Relaxed structures: Y3Cu2Au

In Y3Cu2Au, a fraction x of the Au atoms was replaced by Ag. Every composition used one cell of 12 atoms with 2 of these sites, and the atoms and the lattice relaxed.

Y3Cu2Au (P4/mmm), relaxed in vdW-DF2 (VASP):
{"group": "P4/mmm", "cell": {"a": 3.608, "c": 10.75}, "sites": [["Au", "1d", 0.5, 0.5, 0.5], ["Cu", "2h", 0.5, 0.5, 0.1614], ["Y", "1a", 0, 0, 0], ["Y", "2g", 0, 0, 0.3254]]}

Y3Cu2Au (P4/mmm), relaxed in r2SCAN+SOC (our DFT code):
{"group": "P4/mmm", "cell": {"a": 3.513, "c": 10.46}, "sites": [["Au", "1d", 0.5, 0.5, 0.5], ["Cu", "2h", 0.5, 0.5, 0.1621], ["Y", "1a", 0, 0, 0], ["Y", "2g", 0, 0, 0.3272]]}

Y3Cu2Au (P4/mmm), relaxed in HSE06 (our DFT code):
{"group": "P4/mmm", "cell": {"a": 3.542, "c": 10.522}, "sites": [["Au", "1d", 0.5, 0.5, 0.5], ["Cu", "2h", 0.5, 0.5, 0.1633], ["Y", "1a", 0, 0, 0], ["Y", "2g", 0, 0, 0.3282]]}

Y3Cu2Au (P4/mmm), relaxed in WC (SIESTA):
{"group": "P4/mmm", "cell": {"a": 3.464, "c": 10.333}, "sites": [["Au", "1d", 0.5, 0.5, 0.5], ["Cu", "2h", 0.5, 0.5, 0.1615], ["Y", "1a", 0, 0, 0], ["Y", "2g", 0, 0, 0.3256]]}

Y6Cu4AgAu (I4/mmm), relaxed in vdW-DF2 (VASP):
{"group": "I4/mmm", "cell": {"a": 5.095, "c": 21.618}, "sites": [["Ag", "2b", 0, 0, 0.5], ["Au", "2a", 0, 0, 0], ["Cu", "4e", 0, 0, 0.1704], ["Cu", "4e", 0, 0, 0.3324], ["Y", "4d", 0, 0.5, 0.25], ["Y", "8g", 0, 0.5, 0.0883]]}

Y6Cu4AgAu (I4/mmm), relaxed in r2SCAN+SOC (our DFT code):
{"group": "I4/mmm", "cell": {"a": 4.962, "c": 21.058}, "sites": [["Ag", "2b", 0, 0, 0.5], ["Au", "2a", 0, 0, 0], ["Cu", "4e", 0, 0, 0.1701], ["Cu", "4e", 0, 0, 0.3326], ["Y", "4d", 0, 0.5, 0.25], ["Y", "8g", 0, 0.5, 0.0877]]}

Y6Cu4AgAu (I4/mmm), relaxed in HSE06 (our DFT code):
{"group": "I4/mmm", "cell": {"a": 5.009, "c": 21.155}, "sites": [["Ag", "2b", 0, 0, 0.5], ["Au", "2a", 0, 0, 0], ["Cu", "4e", 0, 0, 0.1694], ["Cu", "4e", 0, 0, 0.3329], ["Y", "4d", 0, 0.5, 0.25], ["Y", "8g", 0, 0.5, 0.0871]]}

Y6Cu4AgAu (I4/mmm), relaxed in WC (SIESTA):
{"group": "I4/mmm", "cell": {"a": 4.892, "c": 20.788}, "sites": [["Ag", "2b", 0, 0, 0.5], ["Au", "2a", 0, 0, 0], ["Cu", "4e", 0, 0, 0.1699], ["Cu", "4e", 0, 0, 0.3318], ["Y", "4d", 0, 0.5, 0.25], ["Y", "8g", 0, 0.5, 0.0882]]}

Y3Cu2Ag (P4/mmm), relaxed in PBEsol (our DFT code):
{"group": "P4/mmm", "cell": {"a": 3.475, "c": 10.457}, "sites": [["Ag", "1d", 0.5, 0.5, 0.5], ["Cu", "2h", 0.5, 0.5, 0.1619], ["Y", "1a", 0, 0, 0], ["Y", "2g", 0, 0, 0.3217]]}

Y3Cu2Ag (P4/mmm), relaxed in HSE06 (our DFT code):
{"group": "P4/mmm", "cell": {"a": 3.546, "c": 10.637}, "sites": [["Ag", "1d", 0.5, 0.5, 0.5], ["Cu", "2h", 0.5, 0.5, 0.1629], ["Y", "1a", 0, 0, 0], ["Y", "2g", 0, 0, 0.3226]]}

Y3Cu2Ag (P4/mmm), relaxed in WC (SIESTA):
{"group": "P4/mmm", "cell": {"a": 3.458, "c": 10.451}, "sites": [["Ag", "1d", 0.5, 0.5, 0.5], ["Cu", "2h", 0.5, 0.5, 0.1615], ["Y", "1a", 0, 0, 0], ["Y", "2g", 0, 0, 0.3212]]}
